Relaxed structures: Hf2Zn

In Hf2Zn, every Hf atom was replaced by Sc, Zr or Ba. Each began in the structure of Hf2Zn, and the atoms and the lattice relaxed within its symmetry.

Hf2Zn (I4/mmm), relaxed in LDA (VASP):
{"group": "I4/mmm", "cell": {"a": 3.162, "c": 11.069}, "sites": [["Hf", "4e", 0, 0, 0.3419], ["Zn", "2a", 0, 0, 0]]}

Hf2Zn (I4/mmm), relaxed in TPSS (VASP):
{"group": "I4/mmm", "cell": {"a": 3.213, "c": 11.215}, "sites": [["Hf", "4e", 0, 0, 0.3417], ["Zn", "2a", 0, 0, 0]]}

Hf2Zn (I4/mmm), relaxed in OFR2 (VASP):
{"group": "I4/mmm", "cell": {"a": 3.202, "c": 11.145}, "sites": [["Hf", "4e", 0, 0, 0.3417], ["Zn", "2a", 0, 0, 0]]}

Sc2Zn (I4/mmm), relaxed in LDA (VASP):
{"group": "I4/mmm", "cell": {"a": 3.213, "c": 11.213}, "sites": [["Sc", "4e", 0, 0, 0.3525], ["Zn", "2a", 0, 0, 0]]}

Sc2Zn (I4/mmm), relaxed in TPSS (VASP):
{"group": "I4/mmm", "cell": {"a": 3.278, "c": 11.47}, "sites": [["Sc", "4e", 0, 0, 0.3531], ["Zn", "2a", 0, 0, 0]]}

Sc2Zn (I4/mmm), relaxed in OFR2 (VASP):
{"group": "I4/mmm", "cell": {"a": 3.265, "c": 11.477}, "sites": [["Sc", "4e", 0, 0, 0.354], ["Zn", "2a", 0, 0, 0]]}

Zr2Zn (I4/mmm), relaxed in LDA (VASP):
{"group": "I4/mmm", "cell": {"a": 3.235, "c": 10.977}, "sites": [["Zn", "2a", 0, 0, 0], ["Zr", "4e", 0, 0, 0.3445]]}

Zr2Zn (I4/mmm), relaxed in TPSS (VASP):
{"group": "I4/mmm", "cell": {"a": 3.274, "c": 11.248}, "sites": [["Zn", "2a", 0, 0, 0], ["Zr", "4e", 0, 0, 0.3442]]}

Zr2Zn (I4/mmm), relaxed in OFR2 (VASP):
{"group": "I4/mmm", "cell": {"a": 3.266, "c": 11.212}, "sites": [["Zn", "2a", 0, 0, 0], ["Zr", "4e", 0, 0, 0.3441]]}

Ba2Zn (I4/mmm), relaxed in LDA (VASP):
{"group": "I4/mmm", "cell": {"a": 3.987, "c": 14.266}, "sites": [["Ba", "4e", 0, 0, 0.3727], ["Zn", "2a", 0, 0, 0]]}

Ba2Zn (I4/mmm), relaxed in TPSS (VASP):
{"group": "I4/mmm", "cell": {"a": 4.13, "c": 14.878}, "sites": [["Ba", "4e", 0, 0, 0.3726], ["Zn", "2a", 0, 0, 0]]}

Ba2Zn (I4/mmm), relaxed in OFR2 (VASP):
{"group": "I4/mmm", "cell": {"a": 4.083, "c": 14.893}, "sites": [["Ba", "4e", 0, 0, 0.3745], ["Zn", "2a", 0, 0, 0]]}

Sc2Zn (I4/mmm), held on the lattice of Hf2Zn, relaxed in r2SCAN (our DFT code):
{"group": "I4/mmm", "cell": {"a": 3.234, "c": 11.203}, "sites": [["Sc", "4e", 0, 0, 0.3535], ["Zn", "2a", 0, 0, 0]]}

Sc2Zn (I4/mmm), held on the lattice of Hf2Zn, relaxed in PBEsol (our DFT code):
{"group": "I4/mmm", "cell": {"a": 3.195, "c": 11.198}, "sites": [["Sc", "4e", 0, 0, 0.3516], ["Zn", "2a", 0, 0, 0]]}

Sc2Zn (I4/mmm), held on the lattice of Hf2Zn, relaxed in LDA (VASP):
{"group": "I4/mmm", "cell": {"a": 3.161, "c": 11.072}, "sites": [["Sc", "4e", 0, 0, 0.3511], ["Zn", "2a", 0, 0, 0]]}

Sc2Zn (I4/mmm), held on the lattice of Hf2Zn, relaxed in TPSS (VASP):
{"group": "I4/mmm", "cell": {"a": 3.213, "c": 11.214}, "sites": [["Sc", "4e", 0, 0, 0.3519], ["Zn", "2a", 0, 0, 0]]}

Sc2Zn (I4/mmm), held on the lattice of Hf2Zn, relaxed in OFR2 (VASP):
{"group": "I4/mmm", "cell": {"a": 3.202, "c": 11.147}, "sites": [["Sc", "4e", 0, 0, 0.3527], ["Zn", "2a", 0, 0, 0]]}
